Relaxed structures: Ga3AlN2P2

In Ga3AlN2P2, every Ga atom was replaced by B or In. Each began in the structure of Ga3AlN2P2, and the atoms and the lattice relaxed within its symmetry.

Ga3AlN2P2 (P3m1), relaxed in PBE (GPAW):
{"group": "P3m1", "cell": {"a": 3.543, "c": 11.851}, "sites": [["Al", "1b", "1/3", "2/3", 0.9801], ["Ga", "1b", "1/3", "2/3", 0.4832], ["Ga", "1c", "2/3", "1/3", 0.268], ["Ga", "1c", "2/3", "1/3", 0.7715], ["N", "1c", "2/3", "1/3", 0.4376], ["N", "1c", "2/3", "1/3", 0.942], ["P", "1b", "1/3", "2/3", 0.1814], ["P", "1b", "1/3", "2/3", 0.6862]]}

B3AlN2P2 (P3m1), unstable to distortion according to a learned potential, relaxed in PBEsol (VASP):
{"group": "P3m1", "cell": {"a": 3.025, "c": 10.189}, "sites": [["Al", "1b", "1/3", "2/3", 0.9751], ["B", "1b", "1/3", "2/3", 0.4892], ["B", "1c", "2/3", "1/3", 0.284], ["B", "1c", "2/3", "1/3", 0.7574], ["N", "1c", "2/3", "1/3", 0.4409], ["N", "1c", "2/3", "1/3", 0.9125], ["P", "1b", "1/3", "2/3", 0.209], ["P", "1b", "1/3", "2/3", 0.6819]]}

B3AlN2P2 (P3m1), unstable to distortion according to a learned potential, relaxed in PBE (GPAW):
{"group": "P3m1", "cell": {"a": 3.049, "c": 10.242}, "sites": [["Al", "1b", "1/3", "2/3", 0.9753], ["B", "1b", "1/3", "2/3", 0.4896], ["B", "1c", "2/3", "1/3", 0.2837], ["B", "1c", "2/3", "1/3", 0.757], ["N", "1c", "2/3", "1/3", 0.4406], ["N", "1c", "2/3", "1/3", 0.9123], ["P", "1b", "1/3", "2/3", 0.2093], ["P", "1b", "1/3", "2/3", 0.6821]]}

In3AlN2P2 (P3m1), unstable to distortion according to a learned potential, relaxed in PBEsol (VASP):
{"group": "P3m1", "cell": {"a": 3.699, "c": 12.643}, "sites": [["Al", "1b", "1/3", "2/3", 0.9839], ["In", "1b", "1/3", "2/3", 0.4836], ["In", "1c", "2/3", "1/3", 0.2635], ["In", "1c", "2/3", "1/3", 0.7783], ["N", "1c", "2/3", "1/3", 0.4341], ["N", "1c", "2/3", "1/3", 0.9508], ["P", "1b", "1/3", "2/3", 0.1705], ["P", "1b", "1/3", "2/3", 0.6853]]}

In3AlN2P2 (P3m1), unstable to distortion according to a learned potential, relaxed in PBE (CP2K):
{"group": "P3m1", "cell": {"a": 3.768, "c": 12.802}, "sites": [["Al", "1b", "1/3", "2/3", 0.9855], ["In", "1b", "1/3", "2/3", 0.4837], ["In", "1c", "2/3", "1/3", 0.2617], ["In", "1c", "2/3", "1/3", 0.7777], ["N", "1c", "2/3", "1/3", 0.4334], ["N", "1c", "2/3", "1/3", 0.9512], ["P", "1b", "1/3", "2/3", 0.1706], ["P", "1b", "1/3", "2/3", 0.6861]]}

In3AlN2P2 (P3m1), held on the lattice of Ga3AlN2P2, relaxed in PBEsol (VASP):
{"group": "P3m1", "cell": {"a": 3.478, "c": 11.66}, "sites": [["Al", "1b", "1/3", "2/3", 0.9775], ["In", "1b", "1/3", "2/3", 0.4828], ["In", "1c", "2/3", "1/3", 0.2638], ["In", "1c", "2/3", "1/3", 0.7807], ["N", "1c", "2/3", "1/3", 0.4386], ["N", "1c", "2/3", "1/3", 0.9581], ["P", "1b", "1/3", "2/3", 0.1654], ["P", "1b", "1/3", "2/3", 0.6832]]}

In3AlN2P2 (P3m1), held on the lattice of Ga3AlN2P2, relaxed in PBE (CP2K):
{"group": "P3m1", "cell": {"a": 3.531, "c": 11.802}, "sites": [["Al", "1b", "1/3", "2/3", 0.979], ["In", "1b", "1/3", "2/3", 0.4831], ["In", "1c", "2/3", "1/3", 0.2624], ["In", "1c", "2/3", "1/3", 0.7801], ["N", "1c", "2/3", "1/3", 0.4378], ["N", "1c", "2/3", "1/3", 0.9582], ["P", "1b", "1/3", "2/3", 0.1655], ["P", "1b", "1/3", "2/3", 0.6838]]}
